Mg4Zn2Se5Te (P3m1)

Mg4Zn2Se5Te was modelled from Cd4Zn2Se5Te (P3m1; itself made from CdSe by substitution) by replacing Cd by Mg.

Structure relaxed by r2SCAN in the program VASP. Also run on that structure: the hybrid HSE06 (VASP). Relaxed separately: PBEsol (VASP) and the machine-learned potential PET-MAD-S 1.6.

Computing times, on virtual CPUs of a shared Intel Xeon server
Method | k-points | One run
r2SCAN (VASP) | 9×9×2 | not given
r2SCAN (GPAW) | 9×9×2 | 16 min on 8 CPUs
PBEsol (VASP) | 9×9×2 | not given
rSCAN (VASP) | 9×9×2 | not given
HSE06 (VASP) | 8×8×2 | not given
PET-MAD-S 1.6 | n/a | under 1 s on 1 CPU
One run is the wall time to compute the 12-atom cell from scratch, at fixed geometry with those k-points, plus any analysis of its bands, orbitals and charges, which differs between methods. HSE06 (VASP) takes its exact exchange from every second k-point along each axis.

Spin-orbit coupling is left out of the properties listed below, though the crystal holds Te.

The crystal is trigonal (P3m1). Its primitive cell in extended XYZ format, in Å:
12
Lattice="4.1851 0 0 -2.0925 3.6244 0 0 0 20.6365" pbc="T T T"
Zn 2.093 1.208 10.281
Zn 0 2.416 13.483
Se 2.093 1.208 6.093
Se 0 2.416 2.666
Se 2.093 1.208 12.747
Se 0 2.416 9.531
Se 2.093 1.208 19.878
Mg 2.093 1.208 3.526
Mg 0 2.416 6.952
Mg 2.093 1.208 17.314
Mg 0 2.416 0.1
Te 0 2.416 16.125

At 0 K, PET-MAD-S 1.6 finds no imaginary vibration in a supercell of 48 atoms.

Property | r2SCAN | HSE06 | PBEsol | PET-MAD-S 1.6
Band gap (eV) | 1.46 | 1.88 | 0.80 | n/a
Formation energy (eV/atom) | −1.164 | n/a | −0.939 | −1.178
Volume per atom (Å³) | 26.09 | n/a | 25.88 | 26.18
Bulk modulus (GPa) | n/a | n/a | n/a | 48
Harmonic-mean electron mass (m_e) | 0.187 | n/a | 0.146 | n/a
Harmonic-mean hole mass (m_e) | 0.51 | n/a | 0.46 | n/a

In r2SCAN the gap is direct; the valence edge is mainly Te p; the conduction edge is mainly Zn s and Se s.